Relaxed structures: Ga2Al2N3P

In Ga2Al2N3P, every Ga atom was replaced by B or In. Each began in the structure of Ga2Al2N3P, and the atoms and the lattice relaxed within its symmetry.

B2Al2N3P (Pmm2), unstable to distortion according to a learned potential, relaxed in LDA (VASP):
{"group": "Pmm2", "cell": {"a": 2.781, "b": 2.969, "c": 9.039}, "sites": [["Al", "1d", 0.5, 0.5, 0.2969], ["Al", "1d", 0.5, 0.5, 0.7399], ["B", "1a", 0, 0, 0.5157], ["B", "1a", 0, 0, 0.9573], ["N", "1b", 0, 0.5, 0.6085], ["N", "1c", 0.5, 0, 0.423], ["N", "1c", 0.5, 0, 0.8656], ["P", "1b", 0, 0.5, 0.0931]]}

In2Al2N3P (Pmm2), relaxed in LDA (VASP):
{"group": "Pmm2", "cell": {"a": 3.392, "b": 3.506, "c": 9.778}, "sites": [["Al", "1d", 0.5, 0.5, 0.2623], ["Al", "1d", 0.5, 0.5, 0.712], ["In", "1a", 0, 0, 0.0417], ["In", "1a", 0, 0, 0.485], ["N", "1b", 0, 0.5, 0.1701], ["N", "1b", 0, 0.5, 0.6155], ["N", "1c", 0.5, 0, 0.352], ["P", "1c", 0.5, 0, 0.8615]]}

In2Al2N3P (Pmm2), held on the lattice of Ga2Al2N3P, relaxed in LDA (VASP):
{"group": "Pmm2", "cell": {"a": 3.306, "b": 3.309, "c": 9.192}, "sites": [["Al", "1d", 0.5, 0.5, 0.2615], ["Al", "1d", 0.5, 0.5, 0.7092], ["In", "1a", 0, 0, 0.0406], ["In", "1a", 0, 0, 0.4829], ["N", "1b", 0, 0.5, 0.1742], ["N", "1b", 0, 0.5, 0.6176], ["N", "1c", 0.5, 0, 0.3515], ["P", "1c", 0.5, 0, 0.8625]]}
